Relaxed structures: ScAlN2

In ScAlN2, every Sc atom was replaced by Ga, Y or In. Each began in the structure of ScAlN2, and the atoms and the lattice relaxed within its symmetry.

YAlN2 (R-3m), relaxed in PBEsol (VASP):
{"group": "R-3m", "cell": {"a": 3.18, "c": 30.954}, "sites": [["Al", "6c", 0, 0, 0.1295], ["N", "3a", 0, 0, 0], ["N", "3b", 0, 0, 0.5], ["N", "6c", 0, 0, 0.2395], ["Y", "6c", 0, 0, 0.3805]]}

YAlN2 (R-3m), relaxed in r2SCAN (VASP):
{"group": "R-3m", "cell": {"a": 3.188, "c": 31.125}, "sites": [["Al", "6c", 0, 0, 0.1298], ["N", "3a", 0, 0, 0], ["N", "3b", 0, 0, 0.5], ["N", "6c", 0, 0, 0.2391], ["Y", "6c", 0, 0, 0.3807]]}

InAlN2 (R-3m), relaxed in r2SCAN (VASP):
{"group": "R-3m", "cell": {"a": 3.076, "c": 30.577}, "sites": [["Al", "6c", 0, 0, 0.1289], ["In", "6c", 0, 0, 0.379], ["N", "3a", 0, 0, 0], ["N", "3b", 0, 0, 0.5], ["N", "6c", 0, 0, 0.2404]]}

GaAlN2 (R-3m), held on the lattice of ScAlN2, relaxed in PBEsol (VASP):
{"group": "R-3m", "cell": {"a": 3.024, "c": 29.565}, "sites": [["Al", "6c", 0, 0, 0.126], ["Ga", "6c", 0, 0, 0.3761], ["N", "3a", 0, 0, 0], ["N", "3b", 0, 0, 0.5], ["N", "6c", 0, 0, 0.2471]]}

GaAlN2 (R-3m), held on the lattice of ScAlN2, relaxed in r2SCAN (VASP):
{"group": "R-3m", "cell": {"a": 3.032, "c": 29.69}, "sites": [["Al", "6c", 0, 0, 0.1261], ["Ga", "6c", 0, 0, 0.3761], ["N", "3a", 0, 0, 0], ["N", "3b", 0, 0, 0.5], ["N", "6c", 0, 0, 0.247]]}
